Relaxed structures: NiRhF6

In NiRhF6, one Ni atom in 4 was replaced by Mg, Cu or Pt. All runs used one cell of 32 atoms, in which the atoms and the lattice relaxed.

NiRhF6 (R-3), spin-polarized, relaxed in r2SCAN+rVV10:
{"group": "R-3", "cell": {"a": 4.841, "c": 13.46}, "sites": [["F", "18f", 0.0063, 0.6574, 0.2503], ["Ni", "3a", 0, 0, 0], ["Rh", "3b", 0, 0, 0.5]]}

Mg substituting for Ni in NiRhF6 (R-3), 1 in 4, spin-polarized, relaxed in r2SCAN:
{"group": "R-3", "cell": {"a": 9.865, "c": 13.491}, "sites": [["F", "18f", 0.003, 0.1796, 0.7497], ["F", "18f", 0.004, 0.6806, 0.7501], ["F", "18f", 0.0102, 0.1635, 0.4166], ["F", "18f", 0.0141, 0.8433, 0.9161], ["Mg", "3a", 0, 0, 0], ["Ni", "9e", 0, 0.5, 0], ["Rh", "3b", 0, 0, 0.5], ["Rh", "9d", 0, 0.5, 0.5]]}

Mg substituting for Ni in NiRhF6 (R-3), 1 in 4, spin-polarized, relaxed in PBEsol:
{"group": "R-3", "cell": {"a": 9.896, "c": 13.414}, "sites": [["F", "18f", 0.0019, 0.1809, 0.7493], ["F", "18f", 0.002, 0.6815, 0.75], ["F", "18f", 0.013, 0.1649, 0.4161], ["F", "18f", 0.0146, 0.8439, 0.9159], ["Mg", "3a", 0, 0, 0], ["Ni", "9e", 0, 0.5, 0], ["Rh", "3b", 0, 0, 0.5], ["Rh", "9d", 0, 0.5, 0.5]]}

Mg substituting for Ni in NiRhF6 (R-3), 1 in 4, spin-polarized, relaxed in r2SCAN+rVV10:
{"group": "R-3", "cell": {"a": 9.707, "c": 13.48}, "sites": [["F", "18f", 0.0028, 0.1748, 0.7496], ["F", "18f", 0.0037, 0.6759, 0.7501], ["F", "18f", 0.0057, 0.1637, 0.4165], ["F", "18f", 0.0092, 0.8385, 0.9162], ["Mg", "3a", 0, 0, 0], ["Ni", "9e", 0, 0.5, 0], ["Rh", "3b", 0, 0, 0.5], ["Rh", "9d", 0, 0.5, 0.5]]}

Cu substituting for Ni in NiRhF6 (R-3), 1 in 4, spin-polarized, relaxed in r2SCAN:
{"group": "R-3", "cell": {"a": 9.796, "c": 13.47}, "sites": [["Cu", "3a", 0, 0, 0], ["F", "18f", 0.0015, 0.1778, 0.7502], ["F", "18f", 0.0032, 0.6784, 0.7496], ["F", "18f", 0.0073, 0.163, 0.4162], ["F", "18f", 0.0098, 0.8424, 0.9169], ["Ni", "9e", 0, 0.5, 0], ["Rh", "3b", 0, 0, 0.5], ["Rh", "9d", 0, 0.5, 0.5]]}

Cu substituting for Ni in NiRhF6 (R-3), 1 in 4, spin-polarized, relaxed in PBEsol:
{"group": "R-3", "cell": {"a": 9.845, "c": 13.415}, "sites": [["Cu", "3a", 0, 0, 0], ["F", "18f", 0.0016, 0.1796, 0.7493], ["F", "18f", 0.0022, 0.6798, 0.7495], ["F", "18f", 0.0114, 0.1649, 0.4161], ["F", "18f", 0.0116, 0.842, 0.9159], ["Ni", "9e", 0, 0.5, 0], ["Rh", "3b", 0, 0, 0.5], ["Rh", "9d", 0, 0.5, 0.5]]}

Cu substituting for Ni in NiRhF6 (R-3), 1 in 4, spin-polarized, relaxed in r2SCAN+rVV10:
{"group": "R-3", "cell": {"a": 9.653, "c": 13.45}, "sites": [["Cu", "3a", 0, 0, 0], ["F", "18f", 0.0012, 0.1737, 0.7501], ["F", "18f", 0.0028, 0.6739, 0.7496], ["F", "18f", 0.003, 0.1629, 0.4161], ["F", "18f", 0.0054, 0.8385, 0.9168], ["Ni", "9e", 0, 0.5, 0], ["Rh", "3b", 0, 0, 0.5], ["Rh", "9d", 0, 0.5, 0.5]]}

Pt substituting for Ni in NiRhF6 (R-3), 1 in 4, spin-polarized, relaxed in r2SCAN:
{"group": "R-3", "cell": {"a": 9.776, "c": 13.576}, "sites": [["F", "18f", 0.0014, 0.1652, 0.0848], ["F", "18f", 0.0019, 0.8252, 0.248], ["F", "18f", 0.0039, 0.6598, 0.4127], ["F", "18f", 0.0078, 0.1637, 0.4168], ["Ni", "9e", 0, 0.5, 0], ["Pt", "3a", 0, 0, 0], ["Rh", "3b", 0, 0, 0.5], ["Rh", "9d", 0, 0.5, 0.5]]}

Pt substituting for Ni in NiRhF6 (R-3), 1 in 4, spin-polarized, relaxed in PBEsol:
{"group": "R-3", "cell": {"a": 9.803, "c": 13.518}, "sites": [["F", "18f", 0.0001, 0.8347, 0.9141], ["F", "18f", 0.002, 0.8237, 0.2486], ["F", "18f", 0.0056, 0.6601, 0.4125], ["F", "18f", 0.0113, 0.1658, 0.4166], ["Ni", "9e", 0, 0.5, 0], ["Pt", "3a", 0, 0, 0], ["Rh", "3b", 0, 0, 0.5], ["Rh", "9d", 0, 0.5, 0.5]]}

Pt substituting for Ni in NiRhF6 (R-3), 1 in 4, spin-polarized, relaxed in r2SCAN+rVV10:
{"group": "R-3", "cell": {"a": 9.648, "c": 13.547}, "sites": [["F", "18f", 0.0002, 0.6601, 0.4127], ["F", "18f", 0.0021, 0.829, 0.2483], ["F", "18f", 0.004, 0.1638, 0.4167], ["F", "18f", 0.0048, 0.1686, 0.0848], ["Ni", "9e", 0, 0.5, 0], ["Pt", "3a", 0, 0, 0], ["Rh", "3b", 0, 0, 0.5], ["Rh", "9d", 0, 0.5, 0.5]]}
